Relaxed structures: InGaAl2P4

One point defect at a time was put into InGaAl2P4: P-on-Ga antisite; Al-on-In antisite; In interstitial. The perfect cell has 32 atoms. Its lattice was held, and the atoms relaxed.

InGaAl2P4 (Pm), relaxed in PBEsol (VASP):
{"group": "Pm", "cell": {"a": 6.456, "b": 3.921, "c": 6.794, "beta": 90.1}, "sites": [["Al", "1a", 0.0007, 0, 0.6682], ["Al", "1a", 0.5012, 0, 0.3371], ["Ga", "1b", 0.4999, 0.5, 0.8286], ["In", "1b", 0.9978, 0.5, 0.1651], ["P", "1a", 0.1364, 0, 0.3501], ["P", "1a", 0.6301, 0, 0.6684], ["P", "1b", 0.132, 0.5, 0.8179], ["P", "1b", 0.6059, 0.5, 0.1645]]}

A neutral P-on-Ga antisite in InGaAl2P4 (Pm), 32-atom cell, relaxed in PBEsol (VASP):
32
Lattice="-6.4495 0 6.7886 6.4619 0 6.8003 6.4557 7.8428 0.0059" pbc="T T T"
P 0.938 1.961 1.24
P 4.044 3.988 2.305
Al 6.499 7.835 2.265
P 0.879 0.004 4.434
P 0.879 3.917 4.434
P 7.336 3.929 4.412
Al 3.232 3.923 4.54
Al 3.235 7.825 4.465
Al 9.688 7.841 4.546
P -2.581 1.961 5.599
In -0.046 1.961 5.675
P 3.939 1.961 5.694
In 6.481 1.961 5.677
In -0.02 5.886 5.673
P 3.909 5.893 5.684
In 6.435 5.878 5.679
P -3.168 1.961 7.943
P 0.835 1.961 8.035
Ga 3.229 1.961 7.968
P 0.856 5.87 8.031
Ga 3.229 5.859 7.957
P 7.311 5.894 8.037
Ga 9.684 5.905 7.963
P 4.103 0.008 9.028
P 4.103 3.913 9.028
Al -0.018 3.925 9.052
Al 6.505 3.929 9.06
P 4.05 7.777 9.1
Al 6.438 7.839 9.057
P 7.342 7.835 11.207
Al 3.241 3.94 11.259
P 3.916 5.871 12.479

A neutral Al-on-In antisite in InGaAl2P4 (Pm), 32-atom cell, relaxed in PBEsol (VASP):
32
Lattice="-6.4495 0 6.7886 6.4619 0 6.8003 6.4557 7.8428 0.0059" pbc="T T T"
P 0.801 1.961 1.113
Al 0.007 0.011 2.235
P 4.063 3.911 2.247
P 0.909 0.003 4.401
P 0.909 3.919 4.401
Al -3.256 0.013 4.51
Al 3.274 0.015 4.512
P 7.28 3.822 4.495
Al 3.274 3.906 4.512
P -2.53 1.961 5.669
In -0.001 1.961 5.667
P 4.056 1.961 5.682
Al 6.458 1.961 5.674
In -0.007 5.882 5.669
P 3.907 5.892 5.675
In 6.448 5.882 5.675
Ga -3.253 1.961 7.935
Ga 3.271 1.961 7.948
P 0.887 1.961 8.021
P 0.851 5.865 8.047
Ga 3.231 5.881 7.963
Ga 9.687 5.883 7.969
P 7.307 5.899 8.053
P -2.386 0.01 9.035
Al 6.469 3.91 9.036
Al 0.014 0.025 9.074
Al 0.014 3.896 9.074
P 4.069 3.924 9.067
P 10.525 7.84 9.072
P 0.83 0.099 11.284
Al 3.206 3.908 11.311
P 3.913 5.873 12.47

A neutral In interstitial in InGaAl2P4 (Pm), 32-atom cell, relaxed in PBEsol (VASP):
33
Lattice="-6.4495 0 6.7886 6.4619 0 6.8003 6.4557 7.8428 0.0059" pbc="T T T"
P 0.628 1.907 1.285
Al 6.352 7.752 2.264
P 4.038 3.981 2.465
P 7.331 7.638 4.364
P 0.778 3.879 4.461
P 7.317 3.865 4.505
Al 3.206 7.742 4.492
Al 9.652 7.783 4.544
Al 3.111 3.898 4.637
In 0.086 1.743 5.599
P -2.518 1.88 5.575
In 0.03 5.989 5.62
P 3.795 1.902 5.714
In 6.315 1.936 5.706
In 6.364 5.799 5.742
P 3.841 5.847 5.754
Ga -1.342 3.84 6.84
P 0.775 1.908 8.049
Ga 3.159 1.892 8.008
P 0.8 5.835 8.039
Ga 3.166 5.813 8.02
In -3.315 1.853 8.065
P 7.255 5.806 8.088
Ga 9.609 5.861 8.053
P 3.985 3.856 9.05
Al 6.352 3.882 9.11
Al 6.444 7.779 9.068
P 10.456 7.791 9.082
Al 0 3.889 9.151
P 4.094 7.646 9.17
P 0.89 0.078 11.188
Al 3.2 3.874 11.265
P 3.883 5.83 12.516
